Relaxed structures: TiAl

The amount of Fe in TiAl was varied, by putting it in place of one Al atom in cells of 32, 16 and 8 atoms. In each cell the atoms and the lattice relaxed.

Fe substituting for Al in TiAl (P4/mmm), 6.25% Fe, relaxed in r2SCAN (doubtful: the cells may be in different spin or electronic states, so their differences needn't come from the stated change):
{"group": "I4/mmm", "cell": {"a": 11.23, "c": 8.035}, "sites": [["Al", "2a", 0, 0, 0], ["Al", "4c", 0, 0.5, 0], ["Al", "8h", 0.2462, 0.2462, 0], ["Al", "8i", 0, 0.2467, 0], ["Al", "8j", 0, 0.2485, 0.5], ["Fe", "2b", 0, 0, 0.5], ["Ti", "16k", 0.1257, 0.3743, 0.25], ["Ti", "16m", 0.122, 0.122, 0.2625]]}

Fe substituting for Al in TiAl (P4/mmm), 6.25% Fe, relaxed in PBEsol:
{"group": "I4/mmm", "cell": {"a": 11.157, "c": 7.994}, "sites": [["Al", "2a", 0, 0, 0], ["Al", "4c", 0, 0.5, 0], ["Al", "8h", 0.2463, 0.2463, 0], ["Al", "8i", 0, 0.2471, 0], ["Al", "8j", 0, 0.2478, 0.5], ["Fe", "2b", 0, 0, 0.5], ["Ti", "16k", 0.1258, 0.3742, 0.25], ["Ti", "16m", 0.1221, 0.1221, 0.2622]]}

Fe substituting for Al in TiAl (P4/mmm), 6.25% Fe, relaxed in r2SCAN+rVV10 (doubtful: the cells may be in different spin or electronic states, so their differences needn't come from the stated change):
{"group": "I4/mmm", "cell": {"a": 11.209, "c": 8.02}, "sites": [["Al", "2a", 0, 0, 0], ["Al", "4c", 0, 0.5, 0], ["Al", "8h", 0.2463, 0.2463, 0], ["Al", "8i", 0, 0.2467, 0], ["Al", "8j", 0, 0.2485, 0.5], ["Fe", "2b", 0, 0, 0.5], ["Ti", "16k", 0.1257, 0.3743, 0.25], ["Ti", "16m", 0.122, 0.122, 0.2624]]}

Fe substituting for Al in TiAl (P4/mmm), 6.25% Fe, relaxed in HSE12 (doubtful: the cells may be in different spin or electronic states, so their differences needn't come from the stated change):
{"group": "I4/mmm", "cell": {"a": 11.204, "c": 8.034}, "sites": [["Al", "2a", 0, 0, 0], ["Al", "4c", 0, 0.5, 0], ["Al", "8h", 0.2461, 0.2461, 0], ["Al", "8i", 0, 0.2459, 0], ["Al", "8j", 0, 0.2501, 0.5], ["Fe", "2b", 0, 0, 0.5], ["Ti", "16k", 0.1253, 0.3747, 0.25], ["Ti", "16m", 0.1215, 0.1215, 0.2638]]}

Fe substituting for Al in TiAl (P4/mmm), 6.25% Fe, relaxed in HSE06 (doubtful: the cells may be in different spin or electronic states, so their differences needn't come from the stated change):
{"group": "I4/mmm", "cell": {"a": 11.218, "c": 8.036}, "sites": [["Al", "2a", 0, 0, 0], ["Al", "4c", 0, 0.5, 0], ["Al", "8h", 0.246, 0.246, 0], ["Al", "8i", 0, 0.246, 0], ["Al", "8j", 0, 0.2497, 0.5], ["Fe", "2b", 0, 0, 0.5], ["Ti", "16k", 0.1254, 0.3746, 0.25], ["Ti", "16m", 0.1215, 0.1215, 0.2639]]}

Fe substituting for Al in TiAl (P4/mmm), 12.5% Fe, spin-polarized, relaxed in r2SCAN (doubtful: the cells may be in different spin or electronic states, so their differences needn't come from the stated change):
{"group": "I4/mmm", "cell": {"a": 7.959, "c": 8.071}, "sites": [["Al", "2b", 0, 0, 0.5], ["Al", "4c", 0, 0.5, 0], ["Al", "8h", 0.2482, 0.2482, 0], ["Fe", "2a", 0, 0, 0], ["Ti", "16n", 0, 0.2474, 0.2457]]}

Fe substituting for Al in TiAl (P4/mmm), 12.5% Fe, spin-polarized, relaxed in PBEsol:
{"group": "I4/mmm", "cell": {"a": 7.898, "c": 7.865}, "sites": [["Al", "2b", 0, 0, 0.5], ["Al", "4c", 0, 0.5, 0], ["Al", "8h", 0.2496, 0.2496, 0], ["Fe", "2a", 0, 0, 0], ["Ti", "16n", 0, 0.245, 0.2411]]}

Fe substituting for Al in TiAl (P4/mmm), 12.5% Fe, spin-polarized, relaxed in r2SCAN+rVV10 (doubtful: the cells may be in different spin or electronic states, so their differences needn't come from the stated change):
{"group": "I4/mmm", "cell": {"a": 7.943, "c": 8.049}, "sites": [["Al", "2b", 0, 0, 0.5], ["Al", "4c", 0, 0.5, 0], ["Al", "8h", 0.2483, 0.2483, 0], ["Fe", "2a", 0, 0, 0], ["Ti", "16n", 0, 0.2473, 0.2454]]}

Fe substituting for Al in TiAl (P4/mmm), 12.5% Fe, spin-polarized, relaxed in HSE12 (doubtful: the cells may be in different spin or electronic states, so their differences needn't come from the stated change):
{"group": "I4/mmm", "cell": {"a": 7.886, "c": 8.273}, "sites": [["Al", "2b", 0, 0, 0.5], ["Al", "4c", 0, 0.5, 0], ["Al", "8h", 0.2475, 0.2475, 0], ["Fe", "2a", 0, 0, 0], ["Ti", "16n", 0, 0.2486, 0.248]]}

Fe substituting for Al in TiAl (P4/mmm), 25% Fe, spin-polarized, relaxed in r2SCAN (doubtful: the cells may be in different spin or electronic states, so their differences needn't come from the stated change):
{"group": "I4/mmm", "cell": {"a": 5.642, "c": 7.903}, "sites": [["Al", "2b", 0, 0, 0.5], ["Al", "4c", 0, 0.5, 0], ["Fe", "2a", 0, 0, 0], ["Ti", "8f", 0.25, 0.25, 0.25]]}

Fe substituting for Al in TiAl (P4/mmm), 25% Fe, spin-polarized, relaxed in PBEsol:
{"group": "I4/mmm", "cell": {"a": 5.632, "c": 7.571}, "sites": [["Al", "2b", 0, 0, 0.5], ["Al", "4c", 0, 0.5, 0], ["Fe", "2a", 0, 0, 0], ["Ti", "8f", 0.25, 0.25, 0.25]]}

Fe substituting for Al in TiAl (P4/mmm), 25% Fe, spin-polarized, relaxed in r2SCAN+rVV10 (doubtful: the cells may be in different spin or electronic states, so their differences needn't come from the stated change):
{"group": "I4/mmm", "cell": {"a": 5.631, "c": 7.878}, "sites": [["Al", "2b", 0, 0, 0.5], ["Al", "4c", 0, 0.5, 0], ["Fe", "2a", 0, 0, 0], ["Ti", "8f", 0.25, 0.25, 0.25]]}

Fe substituting for Al in TiAl (P4/mmm), 25% Fe, spin-polarized, relaxed in HSE12 (doubtful: the cells may be in different spin or electronic states, so their differences needn't come from the stated change):
{"group": "I4/mmm", "cell": {"a": 5.581, "c": 8.189}, "sites": [["Al", "2b", 0, 0, 0.5], ["Al", "4c", 0, 0.5, 0], ["Fe", "2a", 0, 0, 0], ["Ti", "8f", 0.25, 0.25, 0.25]]}

Fe substituting for Al in TiAl (P4/mmm), 25% Fe, spin-polarized, relaxed in HSE06 (doubtful: the cells may be in different spin or electronic states, so their differences needn't come from the stated change):
{"group": "I4/mmm", "cell": {"a": 5.589, "c": 8.168}, "sites": [["Al", "2a", 0, 0, 0], ["Al", "4c", 0, 0.5, 0], ["Fe", "2b", 0, 0, 0.5], ["Ti", "8f", 0.25, 0.25, 0.25]]}
